Relaxed structures: NpOI

In NpOI, one I atom in 8 was replaced by Se, Br or Te. All runs used one cell of 24 atoms, in which the atoms and the lattice relaxed.

Te substituting for I in NpOI (P4/nmm), 1 in 8, spin-polarized, relaxed in rVV10 (doubtful):
{"group": "I4mm", "cell": {"a": 8.109, "c": 18.127}, "sites": [["I", "2a", 0, 0, 0.8336], ["I", "4b", 0, 0.5, 0.3326], ["I", "8c", 0.249, 0.249, 0.1674], ["Np", "2a", 0, 0, 0.0607], ["Np", "2a", 0, 0, 0.5676], ["Np", "4b", 0, 0.5, 0.0662], ["Np", "8c", 0.2449, 0.2449, 0.4321], ["O", "8d", 0, 0.2508, 0.5016], ["O", "8d", 0, 0.2518, 0.9995], ["Te", "2a", 0, 0, 0.3381]]}
